Relaxed structures: Cs2CdPbF6

One point defect at a time was put into Cs2CdPbF6: Cs vacancy; Cd vacancy. The perfect cell has 40 atoms. Its lattice was held, and the atoms relaxed.

Cs2CdPbF6 (Fm-3m), relaxed in PBEsol (VASP):
{"group": "Fm-3m", "cell": {"a": 9.271}, "sites": [["Cd", "4a", 0, 0, 0], ["Cs", "8c", 0.25, 0.25, 0.25], ["F", "24e", 0, 0, 0.2406], ["Pb", "4b", 0, 0, 0.5]]}

Cs2CdPbF6 (Fm-3m), relaxed in LDA (CP2K):
{"group": "Fm-3m", "cell": {"a": 9.114}, "sites": [["Cd", "4a", 0, 0, 0], ["Cs", "8c", 0.25, 0.25, 0.25], ["F", "24e", 0, 0, 0.2418], ["Pb", "4b", 0, 0, 0.5]]}

A neutral Cs vacancy in Cs2CdPbF6 (Fm-3m), 40-atom cell, spin-polarized, relaxed in PBEsol (VASP):
{"group": "P-43m", "cell": {"a": 9.271}, "sites": [["Cd", "4e", 0.2523, 0.2523, 0.2523], ["Cs", "1b", 0.5, 0.5, 0.5], ["Cs", "3c", 0, 0.5, 0.5], ["Cs", "3d", 0, 0, 0.5], ["F", "12i", 0.012, 0.2633, 0.2633], ["F", "12i", 0.2528, 0.2528, 0.496], ["Pb", "4e", 0.2453, 0.2453, 0.7547]]}

A neutral Cs vacancy in Cs2CdPbF6 (Fm-3m), 40-atom cell, spin-polarized, relaxed in LDA (CP2K):
{"group": "P-43m", "cell": {"a": 9.114}, "sites": [["Cd", "4e", 0.2527, 0.2527, 0.2527], ["Cs", "1b", 0.5, 0.5, 0.5], ["Cs", "3c", 0, 0.5, 0.5], ["Cs", "3d", 0, 0, 0.5], ["F", "12i", 0.0112, 0.2656, 0.2656], ["F", "12i", 0.2534, 0.2534, 0.4979], ["Pb", "4e", 0.2454, 0.2454, 0.7546]]}

A neutral Cd vacancy in Cs2CdPbF6 (Fm-3m), 40-atom cell, relaxed in PBEsol (VASP):
{"group": "Pm-3m", "cell": {"a": 9.271}, "sites": [["Cd", "3c", 0, 0.5, 0.5], ["Cs", "8g", 0.2367, 0.2367, 0.2367], ["F", "6e", 0, 0, 0.2599], ["F", "6f", 0.2385, 0.5, 0.5], ["F", "12h", 0, 0.2555, 0.5], ["Pb", "1b", 0.5, 0.5, 0.5], ["Pb", "3d", 0, 0, 0.5]]}

A neutral Cd vacancy in Cs2CdPbF6 (Fm-3m), 40-atom cell, relaxed in LDA (CP2K):
{"group": "Pm-3m", "cell": {"a": 9.114}, "sites": [["Cd", "3c", 0, 0.5, 0.5], ["Cs", "8g", 0.2374, 0.2374, 0.2374], ["F", "6e", 0, 0, 0.2604], ["F", "6f", 0.2399, 0.5, 0.5], ["F", "12h", 0, 0.2543, 0.5], ["Pb", "1b", 0.5, 0.5, 0.5], ["Pb", "3d", 0, 0, 0.5]]}
